Relaxed structures: LaPd4Ag2

In LaPd4Ag2, one Ag atom in 8 was replaced by Cu, In or Au. All runs used one cell of 28 atoms, in which the atoms and the lattice relaxed.

LaPd4Ag2 (I4/mmm), relaxed in PBEsol:
{"group": "I4/mmm", "cell": {"a": 6.783, "c": 5.375}, "sites": [["Ag", "4d", 0, 0.5, 0.25], ["La", "2a", 0, 0, 0], ["Pd", "8h", 0.1995, 0.1995, 0.5]]}

LaPd4Ag2 (I4/mmm), relaxed in r2SCAN+D3(BJ)-ATM:
{"group": "I4/mmm", "cell": {"a": 6.824, "c": 5.424}, "sites": [["Ag", "4d", 0, 0.5, 0.25], ["La", "2a", 0, 0, 0], ["Pd", "8h", 0.1996, 0.1996, 0.5]]}

LaPd4Ag2 (I4/mmm), relaxed in HISS:
{"group": "I4/mmm", "cell": {"a": 6.867, "c": 5.491}, "sites": [["Ag", "4d", 0, 0.5, 0.25], ["La", "2a", 0, 0, 0], ["Pd", "8h", 0.2006, 0.2006, 0.5]]}

LaPd4Ag2 (I4/mmm), relaxed in HSE06:
{"group": "I4/mmm", "cell": {"a": 6.864, "c": 5.477}, "sites": [["Ag", "4d", 0, 0.5, 0.25], ["La", "2a", 0, 0, 0], ["Pd", "8h", 0.2002, 0.2002, 0.5]]}

Cu substituting for Ag in LaPd4Ag2 (I4/mmm), 1 in 8, relaxed in r2SCAN:
{"group": "I-42m", "cell": {"a": 9.657, "c": 10.825}, "sites": [["Ag", "2a", 0, 0, 0], ["Ag", "4c", 0, 0.5, 0], ["Ag", "4d", 0, 0.5, 0.25], ["Ag", "4e", 0, 0, 0.2541], ["Cu", "2b", 0, 0, 0.5], ["La", "8i", 0.2492, 0.2492, 0.1257], ["Pd", "16j", 0.0483, 0.2462, 0.3784], ["Pd", "16j", 0.0518, 0.2507, 0.874]]}

Cu substituting for Ag in LaPd4Ag2 (I4/mmm), 1 in 8, relaxed in PBEsol:
{"group": "I-42m", "cell": {"a": 9.567, "c": 10.687}, "sites": [["Ag", "2a", 0, 0, 0], ["Ag", "4c", 0, 0.5, 0], ["Ag", "4d", 0, 0.5, 0.25], ["Ag", "4e", 0, 0, 0.2541], ["Cu", "2b", 0, 0, 0.5], ["La", "8i", 0.2491, 0.2491, 0.1257], ["Pd", "16j", 0.0486, 0.2465, 0.3782], ["Pd", "16j", 0.0517, 0.2506, 0.8741]]}

Cu substituting for Ag in LaPd4Ag2 (I4/mmm), 1 in 8, relaxed in r2SCAN+D3(BJ)-ATM:
{"group": "I-42m", "cell": {"a": 9.623, "c": 10.785}, "sites": [["Ag", "2a", 0, 0, 0], ["Ag", "4c", 0, 0.5, 0], ["Ag", "4d", 0, 0.5, 0.25], ["Ag", "4e", 0, 0, 0.2541], ["Cu", "2b", 0, 0, 0.5], ["La", "8i", 0.2491, 0.2491, 0.1258], ["Pd", "16j", 0.0482, 0.2462, 0.3784], ["Pd", "16j", 0.0518, 0.2507, 0.874]]}

Cu substituting for Ag in LaPd4Ag2 (I4/mmm), 1 in 8, relaxed in HISS:
{"group": "I-42m", "cell": {"a": 9.685, "c": 10.92}, "sites": [["Ag", "2a", 0, 0, 0], ["Ag", "4c", 0, 0.5, 0], ["Ag", "4d", 0, 0.5, 0.25], ["Ag", "4e", 0, 0, 0.2536], ["Cu", "2b", 0, 0, 0.5], ["La", "8i", 0.2494, 0.2494, 0.1252], ["Pd", "16j", 0.0475, 0.2465, 0.3779], ["Pd", "16j", 0.0507, 0.2506, 0.8741]]}

Cu substituting for Ag in LaPd4Ag2 (I4/mmm), 1 in 8, relaxed in HSE06:
{"group": "I-42m", "cell": {"a": 9.681, "c": 10.892}, "sites": [["Ag", "2a", 0, 0, 0], ["Ag", "4c", 0, 0.5, 0], ["Ag", "4d", 0, 0.5, 0.25], ["Ag", "4e", 0, 0, 0.2537], ["Cu", "2b", 0, 0, 0.5], ["La", "8i", 0.2493, 0.2493, 0.1253], ["Pd", "16j", 0.0479, 0.2465, 0.378], ["Pd", "16j", 0.0511, 0.2506, 0.8741]]}

In substituting for Ag in LaPd4Ag2 (I4/mmm), 1 in 8, relaxed in r2SCAN:
{"group": "I-42m", "cell": {"a": 9.707, "c": 10.906}, "sites": [["Ag", "2a", 0, 0, 0], ["Ag", "4c", 0, 0.5, 0], ["Ag", "4d", 0, 0.5, 0.25], ["Ag", "4e", 0, 0, 0.2476], ["In", "2b", 0, 0, 0.5], ["La", "8i", 0.2476, 0.2476, 0.1268], ["Pd", "16j", 0.0493, 0.2495, 0.375], ["Pd", "16j", 0.0517, 0.2507, 0.8757]]}

In substituting for Ag in LaPd4Ag2 (I4/mmm), 1 in 8, relaxed in PBEsol:
{"group": "I-42m", "cell": {"a": 9.616, "c": 10.772}, "sites": [["Ag", "2a", 0, 0, 0], ["Ag", "4c", 0, 0.5, 0], ["Ag", "4d", 0, 0.5, 0.25], ["Ag", "4e", 0, 0, 0.2479], ["In", "2b", 0, 0, 0.5], ["La", "8i", 0.2478, 0.2478, 0.1265], ["Pd", "16j", 0.0498, 0.2499, 0.3746], ["Pd", "16j", 0.0516, 0.2505, 0.8757]]}

In substituting for Ag in LaPd4Ag2 (I4/mmm), 1 in 8, relaxed in r2SCAN+D3(BJ)-ATM:
{"group": "I-42m", "cell": {"a": 9.673, "c": 10.865}, "sites": [["Ag", "2a", 0, 0, 0], ["Ag", "4c", 0, 0.5, 0], ["Ag", "4d", 0, 0.5, 0.25], ["Ag", "4e", 0, 0, 0.2477], ["In", "2b", 0, 0, 0.5], ["La", "8i", 0.2476, 0.2476, 0.1267], ["Pd", "16j", 0.0494, 0.2496, 0.375], ["Pd", "16j", 0.0516, 0.2507, 0.8757]]}

In substituting for Ag in LaPd4Ag2 (I4/mmm), 1 in 8, relaxed in HISS:
{"group": "I-42m", "cell": {"a": 9.735, "c": 10.983}, "sites": [["Ag", "2a", 0, 0, 0], ["Ag", "4c", 0, 0.5, 0], ["Ag", "4d", 0, 0.5, 0.25], ["Ag", "4e", 0, 0, 0.2475], ["In", "2b", 0, 0, 0.5], ["La", "8i", 0.2468, 0.2468, 0.1276], ["Pd", "16j", 0.0475, 0.2487, 0.3757], ["Pd", "16j", 0.0513, 0.2511, 0.8756]]}

In substituting for Ag in LaPd4Ag2 (I4/mmm), 1 in 8, relaxed in HSE06:
{"group": "I-42m", "cell": {"a": 9.731, "c": 10.963}, "sites": [["Ag", "2a", 0, 0, 0], ["Ag", "4c", 0, 0.5, 0], ["Ag", "4d", 0, 0.5, 0.25], ["Ag", "4e", 0, 0, 0.2475], ["In", "2b", 0, 0, 0.5], ["La", "8i", 0.247, 0.247, 0.1274], ["Pd", "16j", 0.0481, 0.249, 0.3755], ["Pd", "16j", 0.0515, 0.251, 0.8756]]}

Au substituting for Ag in LaPd4Ag2 (I4/mmm), 1 in 8, relaxed in r2SCAN:
{"group": "I-42m", "cell": {"a": 9.678, "c": 10.906}, "sites": [["Ag", "2a", 0, 0, 0], ["Ag", "4c", 0, 0.5, 0], ["Ag", "4d", 0, 0.5, 0.25], ["Ag", "4e", 0, 0, 0.249], ["Au", "2b", 0, 0, 0.5], ["La", "8i", 0.2495, 0.2495, 0.6248], ["Pd", "16j", 0.0502, 0.25, 0.3752], ["Pd", "16j", 0.0504, 0.2501, 0.8751]]}

Au substituting for Ag in LaPd4Ag2 (I4/mmm), 1 in 8, relaxed in PBEsol:
{"group": "I-42m", "cell": {"a": 9.588, "c": 10.765}, "sites": [["Ag", "2a", 0, 0, 0], ["Ag", "4c", 0, 0.5, 0], ["Ag", "4d", 0, 0.5, 0.25], ["Ag", "4e", 0, 0, 0.249], ["Au", "2b", 0, 0, 0.5], ["La", "8i", 0.2498, 0.2498, 0.625], ["Pd", "16j", 0.0502, 0.25, 0.3751], ["Pd", "16j", 0.0506, 0.2501, 0.8751]]}

Au substituting for Ag in LaPd4Ag2 (I4/mmm), 1 in 8, relaxed in r2SCAN+D3(BJ)-ATM:
{"group": "I-42m", "cell": {"a": 9.644, "c": 10.866}, "sites": [["Ag", "2a", 0, 0, 0], ["Ag", "4c", 0, 0.5, 0], ["Ag", "4d", 0, 0.5, 0.25], ["Ag", "4e", 0, 0, 0.249], ["Au", "2b", 0, 0, 0.5], ["La", "8i", 0.2496, 0.2496, 0.6248], ["Pd", "16j", 0.0502, 0.2501, 0.3751], ["Pd", "16j", 0.0503, 0.2501, 0.8751]]}

Au substituting for Ag in LaPd4Ag2 (I4/mmm), 1 in 8, relaxed in HISS:
{"group": "I-42m", "cell": {"a": 9.702, "c": 10.994}, "sites": [["Ag", "2a", 0, 0, 0], ["Ag", "4c", 0, 0.5, 0], ["Ag", "4d", 0, 0.5, 0.25], ["Ag", "4e", 0, 0, 0.2495], ["Au", "2b", 0, 0, 0.5], ["La", "8i", 0.2491, 0.2491, 0.6244], ["Pd", "16j", 0.049, 0.25, 0.875], ["Pd", "16j", 0.0494, 0.25, 0.3753]]}

Au substituting for Ag in LaPd4Ag2 (I4/mmm), 1 in 8, relaxed in HSE06:
{"group": "I-42m", "cell": {"a": 9.698, "c": 10.968}, "sites": [["Ag", "2a", 0, 0, 0], ["Ag", "4c", 0, 0.5, 0], ["Ag", "4d", 0, 0.5, 0.25], ["Ag", "4e", 0, 0, 0.2493], ["Au", "2b", 0, 0, 0.5], ["La", "8i", 0.2493, 0.2493, 0.6246], ["Pd", "16j", 0.0496, 0.2501, 0.8751], ["Pd", "16j", 0.0496, 0.2499, 0.3753]]}
